Relaxed structures: SbNbS4

In SbNbS4, every S atom was replaced by O, Se or Te. Each began in the structure of SbNbS4, and the atoms and the lattice relaxed within its symmetry.

SbNbO4 (P-6m2), unstable to distortion according to a learned potential, relaxed in PBE+D3(BJ) (VASP):
{"group": "P-6m2", "cell": {"a": 3.056, "c": 9.647}, "sites": [["Nb", "1b", 0, 0, 0.5], ["O", "2h", "1/3", "2/3", 0.1269], ["O", "2i", "2/3", "1/3", 0.3795], ["Sb", "1a", 0, 0, 0]]}

SbNbTe4 (P-6m2), relaxed in PBE+D3(BJ) (VASP):
{"group": "P-6m2", "cell": {"a": 3.711, "c": 13.79}, "sites": [["Nb", "1b", 0, 0, 0.5], ["Sb", "1a", 0, 0, 0], ["Te", "2h", "1/3", "2/3", 0.1548], ["Te", "2i", "2/3", "1/3", 0.3693]]}

SbNbSe4 (P-6m2), held on the lattice of SbNbS4, relaxed in PBE+D3(BJ) (VASP):
{"group": "P-6m2", "cell": {"a": 3.409, "c": 12.02}, "sites": [["Nb", "1b", 0, 0, 0.5], ["Sb", "1a", 0, 0, 0], ["Se", "2h", "1/3", "2/3", 0.1594], ["Se", "2i", "2/3", "1/3", 0.3617]]}
